Relaxed structures: Co

The outermost plane of Co on both faces of a (0001) film of Co was replaced by Rh, Pd or Ir. The film has 7 atoms in its cell. They relaxed, at the in-plane lattice that an earlier step gave it.

A (0001) film of Co, about 14 Å thick, with Ir for the outermost Co, spin-polarized, relaxed in PBE (VASP):
7
Lattice="2.4927 0 0 -1.2463 2.1587 0 0 0 25.0008" pbc="T T F"
Ir 1.246 0.72 6.31
Co 0 1.439 8.481
Co 1.246 0.72 10.486
Co 0 1.439 12.5
Co 1.246 0.72 14.514
Co 0 1.439 16.52
Ir 1.246 0.72 18.691
